Relaxed structures: In3Al2P5

In In3Al2P5, every P atom was replaced by N, As or Sb. Each began in the structure of In3Al2P5, and the atoms and the lattice relaxed within its symmetry.

In3Al2P5 (I-4m2), relaxed in PBEsol+D3(BJ) (VASP):
{"group": "I-4m2", "cell": {"a": 4.006, "c": 28.269}, "sites": [["Al", "4e", 0, 0, 0.2955], ["In", "2b", 0, 0, 0.5], ["In", "4e", 0, 0, 0.1061], ["P", "2c", 0, 0.5, 0.25], ["P", "4f", 0, 0.5, 0.0531], ["P", "4f", 0, 0.5, 0.6597]]}

In3Al2P5 (I-4m2), relaxed in MS-PBEl (VASP):
{"group": "I-4m2", "cell": {"a": 4.067, "c": 28.867}, "sites": [["Al", "4e", 0, 0, 0.2045], ["In", "2a", 0, 0, 0], ["In", "4e", 0, 0, 0.394], ["P", "2d", 0, 0.5, 0.75], ["P", "4f", 0, 0.5, 0.1597], ["P", "4f", 0, 0.5, 0.553]]}

In3Al2P5 (I-4m2), relaxed in r2SCAN+D3(BJ)-ATM (our DFT code):
{"group": "I-4m2", "cell": {"a": 4.037, "c": 28.595}, "sites": [["Al", "4e", 0, 0, 0.2955], ["In", "2b", 0, 0, 0.5], ["In", "4e", 0, 0, 0.1062], ["P", "2c", 0, 0.5, 0.25], ["P", "4f", 0, 0.5, 0.0531], ["P", "4f", 0, 0.5, 0.6599]]}

In3Al2N5 (I-4m2), relaxed in HSE06 (our DFT code):
{"group": "I-4m2", "cell": {"a": 3.347, "c": 23.619}, "sites": [["Al", "4e", 0, 0, 0.2909], ["In", "2b", 0, 0, 0.5], ["In", "4e", 0, 0, 0.1119], ["N", "2c", 0, 0.5, 0.25], ["N", "4f", 0, 0.5, 0.0559], ["N", "4f", 0, 0.5, 0.6684]]}

In3Al2N5 (I-4m2), relaxed in PBEsol+D3(BJ) (VASP):
{"group": "I-4m2", "cell": {"a": 3.334, "c": 23.469}, "sites": [["Al", "4e", 0, 0, 0.2908], ["In", "2b", 0, 0, 0.5], ["In", "4e", 0, 0, 0.1122], ["N", "2c", 0, 0.5, 0.25], ["N", "4f", 0, 0.5, 0.0561], ["N", "4f", 0, 0.5, 0.6689]]}

In3Al2N5 (I-4m2), relaxed in MS-PBEl (VASP):
{"group": "I-4m2", "cell": {"a": 3.37, "c": 23.878}, "sites": [["Al", "4e", 0, 0, 0.2907], ["In", "2b", 0, 0, 0.5], ["In", "4e", 0, 0, 0.1123], ["N", "2c", 0, 0.5, 0.25], ["N", "4f", 0, 0.5, 0.0561], ["N", "4f", 0, 0.5, 0.6692]]}

In3Al2N5 (I-4m2), relaxed in r2SCAN+D3(BJ)-ATM (our DFT code):
{"group": "I-4m2", "cell": {"a": 3.342, "c": 23.709}, "sites": [["Al", "4e", 0, 0, 0.2909], ["In", "2b", 0, 0, 0.5], ["In", "4e", 0, 0, 0.112], ["N", "2c", 0, 0.5, 0.25], ["N", "4f", 0, 0.5, 0.056], ["N", "4f", 0, 0.5, 0.6688]]}

In3Al2As5 (I-4m2), relaxed in HSE06 (our DFT code):
{"group": "I-4m2", "cell": {"a": 4.195, "c": 29.689}, "sites": [["Al", "4e", 0, 0, 0.2958], ["As", "2c", 0, 0.5, 0.25], ["As", "4f", 0, 0.5, 0.0529], ["As", "4f", 0, 0.5, 0.6592], ["In", "2b", 0, 0, 0.5], ["In", "4e", 0, 0, 0.1058]]}

In3Al2As5 (I-4m2), relaxed in PBEsol+D3(BJ) (VASP):
{"group": "I-4m2", "cell": {"a": 4.151, "c": 29.272}, "sites": [["Al", "4e", 0, 0, 0.2957], ["As", "2c", 0, 0.5, 0.25], ["As", "4f", 0, 0.5, 0.0529], ["As", "4f", 0, 0.5, 0.6593], ["In", "2b", 0, 0, 0.5], ["In", "4e", 0, 0, 0.1059]]}

In3Al2As5 (I-4m2), relaxed in MS-PBEl (VASP):
{"group": "I-4m2", "cell": {"a": 4.221, "c": 29.837}, "sites": [["Al", "4e", 0, 0, 0.2958], ["As", "2c", 0, 0.5, 0.25], ["As", "4f", 0, 0.5, 0.0529], ["As", "4f", 0, 0.5, 0.6591], ["In", "2b", 0, 0, 0.5], ["In", "4e", 0, 0, 0.1057]]}

In3Al2As5 (I-4m2), relaxed in r2SCAN+D3(BJ)-ATM (our DFT code):
{"group": "I-4m2", "cell": {"a": 4.178, "c": 29.589}, "sites": [["Al", "4e", 0, 0, 0.2957], ["As", "2c", 0, 0.5, 0.25], ["As", "4f", 0, 0.5, 0.053], ["As", "4f", 0, 0.5, 0.6594], ["In", "2b", 0, 0, 0.5], ["In", "4e", 0, 0, 0.1059]]}

In3Al2Sb5 (I-4m2), relaxed in PBEsol+D3(BJ) (VASP):
{"group": "I-4m2", "cell": {"a": 4.474, "c": 31.334}, "sites": [["Al", "4e", 0, 0, 0.2966], ["In", "2b", 0, 0, 0.5], ["In", "4e", 0, 0, 0.1046], ["Sb", "2c", 0, 0.5, 0.25], ["Sb", "4f", 0, 0.5, 0.0523], ["Sb", "4f", 0, 0.5, 0.6573]]}

In3Al2Sb5 (I-4m2), relaxed in MS-PBEl (VASP):
{"group": "I-4m2", "cell": {"a": 4.554, "c": 32.0}, "sites": [["Al", "4e", 0, 0, 0.2968], ["In", "2b", 0, 0, 0.5], ["In", "4e", 0, 0, 0.1044], ["Sb", "2c", 0, 0.5, 0.25], ["Sb", "4f", 0, 0.5, 0.0523], ["Sb", "4f", 0, 0.5, 0.657]]}

In3Al2Sb5 (I-4m2), relaxed in r2SCAN+D3(BJ)-ATM (our DFT code):
{"group": "I-4m2", "cell": {"a": 4.514, "c": 31.794}, "sites": [["Al", "4e", 0, 0, 0.2035], ["In", "2a", 0, 0, 0], ["In", "4e", 0, 0, 0.3953], ["Sb", "2d", 0, 0.5, 0.75], ["Sb", "4f", 0, 0.5, 0.1576], ["Sb", "4f", 0, 0.5, 0.5524]]}

In3Al2As5 (I-4m2), held on the lattice of In3Al2P5, relaxed in HSE06 (our DFT code):
{"group": "I-4m2", "cell": {"a": 4.048, "c": 28.658}, "sites": [["Al", "4e", 0, 0, 0.2955], ["As", "2c", 0, 0.5, 0.25], ["As", "4f", 0, 0.5, 0.0531], ["As", "4f", 0, 0.5, 0.6597], ["In", "2b", 0, 0, 0.5], ["In", "4e", 0, 0, 0.1062]]}

In3Al2As5 (I-4m2), held on the lattice of In3Al2P5, relaxed in PBEsol+D3(BJ) (VASP):
{"group": "I-4m2", "cell": {"a": 4.006, "c": 28.268}, "sites": [["Al", "4e", 0, 0, 0.2046], ["As", "2d", 0, 0.5, 0.75], ["As", "4f", 0, 0.5, 0.1599], ["As", "4f", 0, 0.5, 0.5531], ["In", "2a", 0, 0, 0], ["In", "4e", 0, 0, 0.3937]]}

In3Al2As5 (I-4m2), held on the lattice of In3Al2P5, relaxed in MS-PBEl (VASP):
{"group": "I-4m2", "cell": {"a": 4.067, "c": 28.864}, "sites": [["Al", "4e", 0, 0, 0.2957], ["As", "2c", 0, 0.5, 0.25], ["As", "4f", 0, 0.5, 0.053], ["As", "4f", 0, 0.5, 0.6594], ["In", "2b", 0, 0, 0.5], ["In", "4e", 0, 0, 0.1059]]}

In3Al2As5 (I-4m2), held on the lattice of In3Al2P5, relaxed in r2SCAN+D3(BJ)-ATM (our DFT code):
{"group": "I-4m2", "cell": {"a": 4.037, "c": 28.595}, "sites": [["Al", "4e", 0, 0, 0.2954], ["As", "2c", 0, 0.5, 0.25], ["As", "4f", 0, 0.5, 0.0532], ["As", "4f", 0, 0.5, 0.66], ["In", "2b", 0, 0, 0.5], ["In", "4e", 0, 0, 0.1063]]}
